Crystal record: Ru2O2I3Br (C2)

Ru2O2I3Br was modelled from OsOCl2 (Immm) by replacing 25% of the Cl by Br in an ordered pattern, then replacing Os by Ru, then replacing Cl by I.

How was it computed?
Structure relaxed by r2SCAN+rVV10 in the program VASP.

Computing times, on virtual CPUs of a shared Intel Xeon server
Method | k-points | One run
r2SCAN+rVV10 (VASP) | 8×8×8 | 5.6 min on 16 CPUs
One run is the wall time to compute the 8-atom cell from scratch, at fixed geometry with those k-points, plus any analysis of its bands, orbitals and charges, which differs between methods.

The formation energy's elemental references include the Br2 molecule and the I2 molecule. The density of states is a broadened average over interpolated bands, and can be 20% or more from the value at the Fermi level itself.

Where are the atoms?
The crystal is monoclinic (C2). Its primitive cell in POSCAR format:
Ru2O2I3Br
1.0
3.9246 3.7027 0
3.9309 -3.7089 0
-1.9623 -1.8513 -6.4636
O Br I Ru
2 1 3 2
Direct
0.2482 0.75 0.9963
0.7481 0.25 0.9963
0.6177 0.75 0.7354
0.104 0.25 0.7081
0.895 0.75 0.29
0.3889 0.25 0.2778
0.9968 0.9978 0.9981
0.5013 0.5022 0.9981

What does the calculation predict?
Property | r2SCAN+rVV10
Formation energy (eV/atom) | −0.725
Volume per atom (Å³) | 23.52
Density of states at E_F (states/eV per atom) | 0.47

It has no band gap in r2SCAN+rVV10, and the states at the Fermi level are mainly Ru d and I p. With 11×11×11 k-points in place of 8×8×8, r2SCAN+rVV10 gives a density of states at E_F of 0.43 states/eV per atom. The hybrid HSE06 in the program VASP has no result, as it failed a test of convergence.